Orthorhombic AlAsO4 from first principles

This crystal was modelled from AlPO4 (Cmcm) by replacing P by As.

Structure relaxed by r2SCAN in our DFT code. Also run on that structure: G0W0@HSE06 (VASP).

Computing times, on virtual CPUs of a shared AMD EPYC server
Method | k-points | One run
r2SCAN (our DFT code) | 6×6×4 | 32 s on 1 CPU
r2SCAN (VASP) | 6×6×4 | not given
v2-sregTM (VASP) | 6×6×4 | not given
r2SCAN+D4 (VASP) | 6×6×4 | not given
HSE06 (VASP) | 3×3×2 | not given
DD-r2SCANH (our DFT code) | 3×3×2 | 42 s on 1 CPU
G0W0@HSE06 (VASP) | 3×3×2 | not given
evGW@r2SCAN (VASP) | 3×3×2 | not given
G0W0+BSE (VASP) | 7×7×5 | not given
One run is the wall time to compute the 12-atom cell from scratch, at fixed geometry with those k-points, plus any analysis of its bands, orbitals and charges, which differs between methods. One run of DD-r2SCANH (our DFT code) leaves out the run for its permittivity. The time of a method with +BSE in its name includes its semilocal bands and screening, but not the run whose gap it borrows.

The G0W0@HSE06 gap is rough, as its basis and k-mesh aren't fully converged. For the thermal conductivity, force constants were fitted to randomly displaced supercells, with k-meshes of their own, for the phonons' Boltzmann equation with three-phonon, four-phonon and isotope scattering. The crystal is perfect, ordered and at its 0 K volume, and conduction and scattering by electrons are left out. With r2SCAN or PBEsol, half of about 90 measured crystals came within a fifth and nine in ten within a factor of 2, not counting the softest and most anharmonic, for which no value is given. A learned potential lacks long-range dipole forces, and is typically 10 to 25% from DFT.

{"space_group": "Cmcm (No. 63)", "abc_angstrom": [5.304, 7.874, 6.01], "angles": [90, 90, 90], "sites": [["O", "8f", 0, 0.2307, 0.5206], ["O", "8g", 0.2408, 0.0208, 0.25], ["Al", "4a", 0, 0, 0], ["As", "4c", 0, 0.6533, 0.25]]}

Band gap (eV): r2SCAN gives 3.85, G0W0@HSE06 gives 6.57
Formation energy (eV/atom): r2SCAN gives −2.144
Volume per atom (Å³): r2SCAN gives 10.46
Mean lattice thermal conductivity at 300 K (W/(m K)): r2SCAN gives 17.7

In r2SCAN the gap is direct; the valence edge is mainly O p. evGW@r2SCAN tends to overestimate gaps. The self-consistent evGW@r2SCAN in the program VASP gives a band gap of 6.99 eV. Excitons were added by the Bethe-Salpeter equation (G0W0+BSE, in VASP), on r2SCAN bands moved rigidly to the gap of G0W0@HSE06. In tests, such excitons' binding energies lay 10 to 90% above those of published calculations. The ions are held still. In a polar crystal their screening weakens the real binding, at times severalfold if it is well under 1 eV. The equation's k-mesh and limited bands can put its refractive index 5% off, or 10% near the absorption edge. Too narrow a borrowed gap puts the excitons too low by as much, and an index too high. In G0W0+BSE, the lowest direct exciton's binding energy is 0.76 eV and the mean refractive index at 589 nm is 1.73. The binding energy counts from the smallest direct gap, and that exciton is dark or weak.

A sample of this composition has been made, with a cell that fits P3121 (“The crystal structure of AlAsO4 at high pressure”, 1991).

At 0 K, r2SCAN finds no imaginary vibration at the zone centre.